Cubic MgLa4Co from first principles

The starting structure is Materials Project mp-569582.

Method
VASP relaxed the atoms and the lattice in PBE, with PBE PAW potentials (Mg, Co, La), a 520 eV cutoff, Gaussian smearing of 0.1 eV and 3×3×3 k-points along the computed cell's own vectors. The spins are collinear and spin–orbit coupling is left out, so no moment has an orbital part. An atom's moment is the part within a sphere round it, so the atoms' moments needn't add up to the cell's.

Computing times, on virtual CPUs of a shared server
Method | k-points | Work | Runs | Total CPU time
PBE (VASP) | 3×3×3 | 1 cell of 24 atoms, relaxed | 4 | 5.4 h
A total includes any relaxation, mostly from another method's geometry, and further runs for band edges, spin states, other properties or references, whose cells and meshes can differ.

The PBE formation energy is against the pure elements, each relaxed by the same method, and has no fitted corrections. In a test on known compounds, such values lay typically 0.05 eV per atom from measured enthalpies, and over 0.18 in one case of ten. It doesn't show whether the crystal is stable against other compounds.

Structure
The crystal is cubic (F-43m). Its 24-atom cell in fractional coordinates:
a, b, c = 10.049, 10.049, 10.049 Å; α, β, γ = 60°, 60°, 60°
Mg 0.8283 0.515 0.8283
Mg 0.8283 0.8283 0.8283
Mg 0.515 0.8283 0.8283
Mg 0.8283 0.8283 0.515
Co 0.3904 0.3904 0.3904
Co 0.3904 0.3904 0.8289
Co 0.8289 0.3904 0.3904
Co 0.3904 0.8289 0.3904
La 0.8099 0.1901 0.8099
La 0.0619 0.0619 0.4381
La 0.1901 0.1901 0.8099
La 0.5936 0.5936 0.2191
La 0.0619 0.4381 0.0619
La 0.4381 0.0619 0.4381
La 0.2191 0.5936 0.5936
La 0.5936 0.5936 0.5936
La 0.8099 0.8099 0.1901
La 0.8099 0.1901 0.1901
La 0.5936 0.2191 0.5936
La 0.4381 0.4381 0.0619
La 0.4381 0.0619 0.0619
La 0.1901 0.8099 0.8099
La 0.1901 0.8099 0.1901
La 0.0619 0.4381 0.4381

Spin moments in μB, in the same order of atoms:
PBE: 0.00 0.00 0.00 0.00 0.00 0.00 0.00 0.00 0.00 0.00 0.00 0.00 0.00 0.00 0.00 0.00 0.00 0.00 0.00 0.00 0.00 0.00 0.00 0.00

Results
Property | Method and value
Net spin moment of the 24-atom cell | PBE gives 0.00 μB
Formation energy | PBE gives −0.117 eV/atom
Volume | PBE gives 29.90 Å³ per atom

In PBE the state given has no atom with a moment of 0.1 μB or more, and no gap or one of under 0.1 eV. Its spins started with sizes of 2.5 μB on Co. The crystal was first relaxed from a start with parallel spins, and two other patterns of signs were then tried at that geometry. Both ended with much the same moments as the first. An order that wasn't tried may lie lower. The relaxation kept the symmetry of the atoms and their starting spins. Any distortions of under 0.02 Å were then averaged out.

Experiment
The measured lattice constant a is 14.2838 Å (Tuncel et al., 2007; one of 2 reports), while PBE gives 14.211 Å.